Tetragonal Ti2FeIr2PdZn2 from first principles

This crystal was derived from Ti2FeIr2PdAl2 (P-4m2) by replacing Al by Zn.

Structure relaxed by PBEsol in our DFT code. Relaxed separately: the hybrid HSE06 (our DFT code) and the machine-learned potential PET-OMat-S.

Computing times, on virtual CPUs of a shared AMD EPYC server
Method | k-points | One run
PBEsol (our DFT code) | 9×9×6 | 44 s on 1 CPU
TM (VASP) | 9×9×6 | not given
r2SCAN (our DFT code) | 9×9×6 | 40 s on 1 CPU
HSE06 (our DFT code) | 7×7×5 | 1.9 min on 4 CPUs
PET-OMat-S | n/a | under 1 s on 1 CPU
PBEsol+DMFT (w2dynamics) | 10×10×8 | not given
One run is the wall time to compute the 8-atom cell from scratch, at fixed geometry with those k-points, plus any analysis of its bands, orbitals and charges, which differs between methods. DMFT's k-points and times are for primitive cells, which can have fewer atoms, and one run covers its bands and all the iterations of its loop.

The properties listed below are for a state with no moment on Fe. HSE06 tends to make a metal's bands too wide and its moments too large, so a GGA is often nearer to measurement. The density of states is a broadened average over interpolated bands, and can be 20% or more from the value at the Fermi level itself.

The crystal is tetragonal (P-4m2). Its primitive cell in POSCAR format:
Ti2FeIr2PdZn2
1.0
4.204 0 0
0 4.204 0
0 0 6.1105
Zn Ti Fe Pd Ir
2 2 1 1 2
Direct
0 0.5 0.7557
0.5 0 0.2443
0 0.5 0.2346
0.5 0 0.7654
0 0 0
0.5 0.5 0.5
0.5 0.5 0
0 0 0.5

At 0 K, PBEsol finds no imaginary vibration at the zone centre.

Formation energy (eV/atom): PBEsol gives −0.573, HSE06 gives −0.570, PET-OMat-S gives −0.558
Volume per atom (Å³): PBEsol gives 13.50, HSE06 gives 13.70, PET-OMat-S gives 14.04
Bulk modulus (GPa): PBEsol gives 220, HSE06 gives 214, PET-OMat-S gives 191
Density of states at E_F (states/eV per atom): PBEsol gives 0.19, HSE06 gives 0.12
Shear modulus (GPa): PBEsol gives 87, HSE06 gives 102, PET-OMat-S gives 75
Debye temperature from elasticity (K): PBEsol gives 379, HSE06 gives 410, PET-OMat-S gives 355
Highest phonon at Γ (cm⁻¹): PBEsol gives 316, HSE06 gives 333, PET-OMat-S gives 299

It has no band gap in PBEsol. It has none in HSE06 either. Dynamical mean-field theory (PBEsol+DMFT in w2dynamics; U = 6.6 eV and J = 0.82 eV on Fe d; U = 5.1 eV and J = 0.7 eV on Pd d; U = 3.7 eV and J = 0.57 eV on Ti d) describes the paramagnet at 600 K. Such results depend on U and J. The paramagnet is a Fermi liquid. It has a mass enhancement of 1.1 and no large unscreened d moment.